Relaxed structures: NdBi2O4Br

In NdBi2O4Br, every Nd atom was replaced by Y, La, Gd or Lu. Each began in the structure of NdBi2O4Br, and the atoms and the lattice relaxed within its symmetry.

NdBi2O4Br (P4/mmm), spin-polarized, relaxed in PBE (VASP):
{"group": "P4/mmm", "cell": {"a": 3.968, "c": 9.407}, "sites": [["Bi", "2h", 0.5, 0.5, 0.2712], ["Br", "1b", 0, 0, 0.5], ["Nd", "1a", 0, 0, 0], ["O", "4i", 0, 0.5, 0.1544]]}

YBi2O4Br (P4/mmm), relaxed in PBE (VASP):
{"group": "P4/mmm", "cell": {"a": 3.914, "c": 9.356}, "sites": [["Bi", "2h", 0.5, 0.5, 0.2675], ["Br", "1b", 0, 0, 0.5], ["O", "4i", 0, 0.5, 0.1477], ["Y", "1a", 0, 0, 0]]}

LaBi2O4Br (P4/mmm), relaxed in PBE (VASP):
{"group": "P4/mmm", "cell": {"a": 4.008, "c": 9.498}, "sites": [["Bi", "2h", 0.5, 0.5, 0.2726], ["Br", "1b", 0, 0, 0.5], ["La", "1a", 0, 0, 0], ["O", "4i", 0, 0.5, 0.1591]]}

GdBi2O4Br (P4/mmm), spin-polarized, relaxed in PBE (VASP):
{"group": "P4/mmm", "cell": {"a": 3.94, "c": 9.39}, "sites": [["Bi", "2h", 0.5, 0.5, 0.269], ["Br", "1b", 0, 0, 0.5], ["Gd", "1a", 0, 0, 0], ["O", "4i", 0, 0.5, 0.1509]]}

LuBi2O4Br (P4/mmm), relaxed in PBE (VASP):
{"group": "P4/mmm", "cell": {"a": 3.872, "c": 9.324}, "sites": [["Bi", "2h", 0.5, 0.5, 0.2654], ["Br", "1b", 0, 0, 0.5], ["Lu", "1a", 0, 0, 0], ["O", "4i", 0, 0.5, 0.1432]]}

LuBi2O4Br (P4/mmm), held on the lattice of NdBi2O4Br, relaxed in PBE (VASP):
{"group": "P4/mmm", "cell": {"a": 3.968, "c": 9.407}, "sites": [["Bi", "2h", 0.5, 0.5, 0.2597], ["Br", "1b", 0, 0, 0.5], ["Lu", "1a", 0, 0, 0], ["O", "4i", 0, 0.5, 0.1416]]}
